Relaxed structures: TiWCo9Cu

A uniaxial stress strained TiWCo9Cu along [1-100]. Positive strain is tensile. The atoms and the rest of the lattice relaxed, so that the only stress is the imposed one.

TiWCo9Cu (R3m), spin-polarized, relaxed in PBEsol:
{"group": "R3m", "cell": {"a": 5.021, "c": 18.242}, "sites": [["Co", "9b", 0.0083, 0.5042, 0.2228], ["Co", "9b", 0.1672, 0.3345, 0.3338], ["Co", "9b", 0.1693, 0.3385, 0.11], ["Cu", "3a", 0, 0, 0.9989], ["Ti", "3a", 0, 0, 0.219], ["W", "3a", 0, 0, 0.7823]]}

TiWCo9Cu (R3m), -0.75% uniaxial strain along [1-100], spin-polarized, relaxed in PBEsol:
{"group": "Cm", "cell": {"a": 8.632, "b": 5.038, "c": 6.728, "beta": 115.16}, "sites": [["Co", "2a", 0.2202, 0.5, 0.6698], ["Co", "2a", 0.2818, 0, 0.3317], ["Co", "2a", 0.499, 0, 0.9987], ["Co", "4b", 0.0261, 0.2567, 0.3316], ["Co", "4b", 0.2497, 0.2491, 0.9986], ["Co", "4b", 0.4738, 0.2457, 0.6701], ["Cu", "2a", 0.0009, 0, 0.0033], ["Ti", "2a", 0.2825, 0.5, 0.3429], ["W", "2a", 0.2164, 0, 0.653]]}

TiWCo9Cu (R3m), -0.75% uniaxial strain along [1-100], spin-polarized, relaxed in r2SCAN (doubtful):
{"group": "Cm", "cell": {"a": 8.675, "b": 5.068, "c": 6.814, "beta": 114.9}, "sites": [["Co", "2a", 0.2214, 0.5, 0.6722], ["Co", "2a", 0.2802, 0, 0.3296], ["Co", "2a", 0.4984, 0, 0.9986], ["Co", "4b", 0.0266, 0.2548, 0.3289], ["Co", "4b", 0.2499, 0.2483, 0.9984], ["Co", "4b", 0.4736, 0.2473, 0.6732], ["Cu", "2a", 0.0012, 0, 0.0042], ["Ti", "2a", 0.2838, 0.5, 0.3434], ["W", "2a", 0.2149, 0, 0.6511]]}

TiWCo9Cu (R3m), +0.75% uniaxial strain along [1-100], spin-polarized, relaxed in PBEsol:
{"group": "Cm", "cell": {"a": 8.763, "b": 5.006, "c": 6.744, "beta": 115.8}, "sites": [["Co", "2a", 0.0011, 0.5, 0.0014], ["Co", "2a", 0.219, 0.5, 0.6684], ["Co", "2a", 0.2789, 0, 0.3299], ["Co", "4b", 0.0246, 0.2535, 0.3302], ["Co", "4b", 0.2501, 0.2508, 0.0014], ["Co", "4b", 0.4757, 0.2442, 0.6682], ["Cu", "2a", 0.4988, 0.5, 0.9968], ["Ti", "2a", 0.2204, 0, 0.6569], ["W", "2a", 0.2812, 0.5, 0.3471]]}

TiWCo9Cu (R3m), +0.75% uniaxial strain along [1-100], spin-polarized, relaxed in r2SCAN (doubtful):
{"group": "Cm", "cell": {"a": 8.806, "b": 5.026, "c": 6.838, "beta": 115.59}, "sites": [["Co", "2a", 0.0017, 0.5, 0.0016], ["Co", "2a", 0.2217, 0.5, 0.6711], ["Co", "2a", 0.2762, 0, 0.3267], ["Co", "4b", 0.0237, 0.2519, 0.3277], ["Co", "4b", 0.2498, 0.2516, 0.0015], ["Co", "4b", 0.4764, 0.2465, 0.6704], ["Cu", "2a", 0.4984, 0.5, 0.9958], ["Ti", "2a", 0.2214, 0, 0.6565], ["W", "2a", 0.281, 0.5, 0.3489]]}

TiWCo9Cu (R3m), +1.5% uniaxial strain along [1-100], spin-polarized, relaxed in PBEsol:
{"group": "Cm", "cell": {"a": 8.828, "b": 4.992, "c": 6.751, "beta": 116.1}, "sites": [["Co", "2a", 0.0011, 0.5, 0.0014], ["Co", "2a", 0.2192, 0.5, 0.6684], ["Co", "2a", 0.2786, 0, 0.3298], ["Co", "4b", 0.0238, 0.2531, 0.3303], ["Co", "4b", 0.25, 0.2508, 0.0014], ["Co", "4b", 0.4765, 0.2447, 0.6681], ["Cu", "2a", 0.4987, 0.5, 0.9968], ["Ti", "2a", 0.2218, 0, 0.6568], ["W", "2a", 0.28, 0.5, 0.3471]]}

TiWCo9Cu (R3m), +1.5% uniaxial strain along [1-100], spin-polarized, relaxed in r2SCAN (doubtful):
{"group": "Cm", "cell": {"a": 8.871, "b": 5.005, "c": 6.849, "beta": 115.89}, "sites": [["Co", "2a", 0.2249, 0.5, 0.674], ["Co", "2a", 0.2774, 0, 0.3282], ["Co", "2a", 0.4983, 0, 0.9984], ["Co", "4b", 0.0223, 0.2528, 0.3297], ["Co", "4b", 0.2503, 0.2485, 0.9986], ["Co", "4b", 0.4776, 0.2485, 0.6719], ["Cu", "2a", 0.0018, 0, 0.004], ["Ti", "2a", 0.2762, 0.5, 0.3438], ["W", "2a", 0.2211, 0, 0.651]]}

TiWCo9Cu (R3m), +1.5% uniaxial strain along [1-100], other dimensions held, spin-polarized, relaxed in PBEsol:
{"group": "Cm", "cell": {"a": 8.828, "b": 5.021, "c": 6.755, "beta": 115.82}, "sites": [["Co", "2a", 0.2211, 0.5, 0.6702], ["Co", "2a", 0.2813, 0, 0.3318], ["Co", "2a", 0.4986, 0, 0.9984], ["Co", "4b", 0.0241, 0.2556, 0.3321], ["Co", "4b", 0.2499, 0.249, 0.9984], ["Co", "4b", 0.4757, 0.2466, 0.6697], ["Cu", "2a", 0.0013, 0, 0.0033], ["Ti", "2a", 0.2791, 0.5, 0.3433], ["W", "2a", 0.2191, 0, 0.6525]]}

TiWCo9Cu (R3m), +1.5% uniaxial strain along [1-100], other dimensions held, spin-polarized, relaxed in r2SCAN (doubtful):
{"group": "Cm", "cell": {"a": 8.871, "b": 5.046, "c": 6.846, "beta": 115.59}, "sites": [["Co", "2a", 0.002, 0.5, 0.0018], ["Co", "2a", 0.2218, 0.5, 0.6713], ["Co", "2a", 0.2758, 0, 0.3263], ["Co", "4b", 0.0233, 0.2519, 0.328], ["Co", "4b", 0.2498, 0.2519, 0.0016], ["Co", "4b", 0.4766, 0.2467, 0.67], ["Cu", "2a", 0.4983, 0.5, 0.9957], ["Ti", "2a", 0.2222, 0, 0.6564], ["W", "2a", 0.2804, 0.5, 0.3493]]}
